Computed properties of Au2Cu2In3Sn (P3m1)

Au2Cu2In3Sn was built from AuCuSn2 (P-3m1; itself made from SnCu by substitution) by replacing 75% of the Sn by In in an ordered pattern. Its cell repeats the parent's along one axis only, so it is a superlattice, whose gap and energy can be far from those of a well-mixed alloy.

Structure relaxed by PBEsol in a DFT program. Relaxed separately: the machine-learned potential MACE-MPA-0.

Computing times, on virtual CPUs of a shared Intel Xeon (Granite Rapids) server
Method | k-points | One run
PBEsol | 10×10×4 | 2.4 min on 1 CPU
r2SCAN+D3(BJ)-ATM+SOC | 10×10×4 | 9.4 min on 2 CPUs
MACE-MPA-0 | n/a | under 1 s on 1 CPU
One run is the wall time to compute the 8-atom cell from scratch, at fixed geometry with those k-points, plus any analysis of its bands, orbitals and charges, which differs between methods.

The density of states is a broadened average over interpolated bands, and can be 20% or more from the value at the Fermi level itself.

The crystal is trigonal, P3m1 (No. 156), with a = 4.209 Å, c = 10.437 Å. Its sites are Cu 1a (0, 0, 0.2506), 1a (0, 0, 0.7501); In 1b (1/3, 2/3, 0.1354), 1b (1/3, 2/3, 0.6364), 1c (2/3, 1/3, 0.8640); Sn 1c (2/3, 1/3, 0.3625); Au 1a (0, 0, 0.0000), 1a (0, 0, 0.5009).

Property | Method and value
Formation energy (eV/atom) | PBEsol gives −0.130, MACE-MPA-0 gives −0.122
Volume per atom (Å³) | PBEsol gives 20.02, MACE-MPA-0 gives 21.34
Bulk modulus (GPa) | MACE-MPA-0 gives 67
Density of states within 0.4 eV of E_F (states/eV per atom) | PBEsol gives 0.39

It has no band gap in PBEsol.

At 0 K, MACE-MPA-0 finds no imaginary vibration in a supercell of 32 atoms.